Crystal record: InB3AsPSb2 (P1)

This crystal was built from InGa3P2Sb2 (C2; itself made from GaP by substitution) by replacing Ga by B, then replacing 50% of the P by As in an ordered pattern.

How was it computed?
Structure relaxed by r2SCAN in a DFT program. Relaxed separately: the hybrid HSE06 and PBEsol.

Computing times, on virtual CPUs of a shared Intel Xeon server
Method | k-points | One run
r2SCAN | 6×6×6 | 3.9 min on 2 CPUs
PBEsol | 6×6×6 | 3.4 min on 2 CPUs
r2SCAN+rVV10 | 6×6×6 | 2.1 min on 2 CPUs
HSE12 | 3×3×3 | 3.4 min on 1 CPU
HSE06 | 3×3×3 | 3.1 min on 1 CPU
One run is the wall time to compute the 8-atom cell from scratch, at fixed geometry with those k-points, plus any analysis of its bands, orbitals and charges, which differs between methods. Semilocal runs correct the energies, forces and stresses of HSE12 and HSE06 for a coarse k-mesh, and a single run's time leaves them out.

Spin-orbit coupling is left out of the properties listed below, though the crystal holds Sb. The formation energy's elemental references include orthorhombic P. The HSE06 k-mesh is coarse, which can put its gap about 0.05 eV off.

Where are the atoms?
data_InB3AsPSb2
_symmetry_space_group_name_H-M 'P1'
_symmetry_Int_Tables_number 1
_cell_length_a 5.314
_cell_length_b 5.335
_cell_length_c 6.348
_cell_angle_alpha 66.47
_cell_angle_beta 65.58
_cell_angle_gamma 89.66
loop_
_atom_site_label
_atom_site_fract_x
_atom_site_fract_y
_atom_site_fract_z
As1 0.3909 0.5759 0.2774
P1 0.6708 0.4247 0.7215
B1 0.5102 0.7107 0.5066
B2 0.9897 0.2865 0.5063
B3 0.7169 0.4942 0.9912
In1 0.2943 0.0121 0.9938
Sb1 0.8294 0.1453 0.2709
Sb2 0.098 0.8506 0.7324

What is known of its stability?
At 0 K, r2SCAN finds no imaginary vibration at the zone centre. In r2SCAN it is unstable against its elements.

What does the calculation predict?
Method | Band gap (eV) | Formation energy (eV/atom) | Volume per atom (Å³) | Bulk modulus (GPa)
r2SCAN | 0.21 | 0.211 | 18.44 | n/a
HSE06 | 0.60 | 0.217 | 18.22 | n/a
PBEsol | 0.08 | 0.262 | 18.08 | 97

The r2SCAN gap is so narrow that the bands may be crossed or inverted.